Tetragonal SrMg2InGe from first principles

This crystal was derived from SrMg2InSn (I4mm) by replacing Sn by Ge.

We optimised the atoms and lattice with plane-wave r2SCAN in our DFT code, keeping the symmetry. For comparison we relaxed it with PBEsol (our DFT code).

Computing times, on virtual CPUs of a shared AMD EPYC server
Method | k-points | One run
r2SCAN (our DFT code) | 8×8×8 | 56 s on 1 CPU
PBEsol (our DFT code) | 8×8×8 | 38 s on 1 CPU
MS-B86bl (VASP) | 8×8×8 | not given
SCAN (VASP) | 8×8×8 | not given
HSE06 (our DFT code) | 7×7×7 | 62 s on 4 CPUs
One run is the wall time to compute the 5-atom cell from scratch, at fixed geometry with those k-points, plus any analysis of its bands, orbitals and charges, which differs between methods.

The plasma energy is the unscreened one, from the bands' slopes on the Fermi surface, which was sampled on a fine grid of its own, and not on the k-mesh. It is not the plasmon's energy, which is shifted by transitions between bands. Among metals that have been measured, Drude fits to optical data mostly come within 10% of such values for simple and noble metals. They are up to about 40% lower for transition metals and their compounds, and lower still for strongly correlated ones. The mean over directions is a root mean square, and can be far from the value in any one direction: here the values in the basal plane and along c differ by a factor of up to 1.8. The resistivity is only the part that phonons cause in a perfect, ordered crystal, by the Boltzmann equation with harmonic phonons and no thermal expansion. In tests, half of 74 compounds measured 1.1 to 2 times r2SCAN's value, or 1.2 to 2.1 times PBEsol's, in part from their defects. A quarter measured more, carbides often several times as much, and a few about a third less than was computed. The mean over directions is the inverse of the mean conductivity, and is near a polycrystal's value.

The crystal is tetragonal (I4mm). Its primitive cell in POSCAR format:
SrMg2InGe
1.0
0 -4.5774 0
-4.5774 0 0
2.2887 -2.2887 -6.0829
Mg Sr In Ge
2 1 1 1
Direct
0.7426 0.7574 0.5147
0.2426 0.2574 0.5147
0.0058 0.9942 0.9883
0.3912 0.6088 0.2176
0.6131 0.3869 0.7738

Property | r2SCAN | PBEsol
Formation energy (eV/atom) | −0.471 | −0.412
Volume per atom (Å³) | 25.49 | 25.01
Resistivity from phonons at 300 K (mean over directions), in μΩ cm | 16.5 | 17.0
Drude plasma energy (mean over directions), in eV | 4.12 | 4.15

It has no band gap in r2SCAN. It has none in HSE06 either.

At 0 K, r2SCAN finds no imaginary vibration in a supercell of 135 atoms.